Relaxed structures: Mg14NiSn

One point defect at a time was put into Mg14NiSn: Mg vacancy (next to 10 Mg and 2 Ni); Mg vacancy (next to 10 Mg and 2 Sn); B interstitial. The perfect cell has 32 atoms. Its lattice was held, and the atoms relaxed.

Mg14NiSn (P-6m2), relaxed in PBEsol:
{"group": "P-6m2", "cell": {"a": 6.236, "c": 10.005}, "sites": [["Mg", "2i", "2/3", "1/3", 0.2537], ["Mg", "3j", 0.503, 0.0061, 0], ["Mg", "3k", 0.0026, 0.5013, 0.5], ["Mg", "6n", 0.1618, 0.3237, 0.2359], ["Ni", "1a", 0, 0, 0], ["Sn", "1b", 0, 0, 0.5]]}

A neutral Mg vacancy (next to 10 Mg and 2 Ni) in Mg14NiSn (P-6m2), 32-atom cell, relaxed in PBEsol:
{"group": "Amm2", "cell": {"a": 20.009, "b": 6.236, "c": 10.801}, "sites": [["Mg", "2b", 0.5, 0, 0.1632], ["Mg", "4c", 0.1235, 0, 0.497], ["Mg", "4c", 0.1282, 0, 0.9849], ["Mg", "4c", 0.2409, 0, 0.1691], ["Mg", "4c", 0.3721, 0, 0.0021], ["Mg", "4c", 0.3823, 0, 0.5067], ["Mg", "4d", 0, 0.244, 0.9699], ["Mg", "4e", 0.5, 0.2436, 0.915], ["Mg", "8f", 0.093, 0.2456, 0.2359], ["Mg", "8f", 0.251, 0.2474, 0.4137], ["Mg", "8f", 0.3799, 0.244, 0.7479], ["Ni", "2a", 0, 0, 0.6535], ["Ni", "2b", 0.5, 0, 0.671], ["Sn", "4c", 0.2472, 0, 0.6681]]}

A neutral Mg vacancy (next to 10 Mg and 2 Sn) in Mg14NiSn (P-6m2), 32-atom cell, relaxed in PBEsol:
{"group": "Amm2", "cell": {"a": 20.009, "b": 6.236, "c": 10.801}, "sites": [["Mg", "2a", 0, 0, 0.1683], ["Mg", "4c", 0.1246, 0, 0.0002], ["Mg", "4c", 0.1334, 0, 0.5047], ["Mg", "4c", 0.253, 0, 0.1638], ["Mg", "4c", 0.3695, 0, 0.5056], ["Mg", "4c", 0.3825, 0, 0.006], ["Mg", "4d", 0, 0.248, 0.4164], ["Mg", "4e", 0.5, 0.2447, 0.4081], ["Mg", "8f", 0.1334, 0.2431, 0.7475], ["Mg", "8f", 0.252, 0.2435, 0.9174], ["Mg", "8f", 0.371, 0.2432, 0.7482], ["Ni", "4c", 0.2521, 0, 0.67], ["Sn", "2a", 0, 0, 0.6672], ["Sn", "2b", 0.5, 0, 0.6616]]}

A neutral B interstitial in Mg14NiSn (P-6m2), 32-atom cell, relaxed in PBEsol:
33
Lattice="6.2361 0 0 -3.118 5.4006 0 0 0 20.0095" pbc="T T T"
Mg 1.572 0.89 0.013
Ni 0.084 3.542 0.026
Mg 3.182 3.615 -0.001
Mg -1.392 2.708 2.319
Mg 0.116 5.324 2.329
Mg 1.643 2.715 2.358
Mg -2.998 5.376 2.496
Mg 1.748 0.922 4.886
Mg 4.905 0.934 4.949
Sn 0.191 3.596 4.931
Mg 3.347 3.593 4.974
Mg 3.35 0.037 7.299
Mg 1.847 2.713 7.497
Mg -2.787 5.335 7.543
Mg -1.176 2.658 7.849
B -1.011 4.694 9.142
Mg 4.233 0.476 10.004
Mg 1.1 1.237 10.061
Mg 3.26 3.616 10.096
Ni -0.194 3.515 10.376
Mg 4.605 2.54 12.463
Mg 1.456 2.716 12.524
Mg -0.252 5.26 12.488
Mg 2.955 5.35 12.596
Mg 4.589 0.833 15.083
Mg 1.495 0.865 15.073
Sn -0.062 3.542 15.124
Mg 3.076 3.535 15.076
Mg 3.12 5.354 17.51
Mg -1.512 2.675 17.67
Mg 1.52 2.691 17.687
Mg -0.003 5.298 17.7
Mg 4.765 0.857 20.007
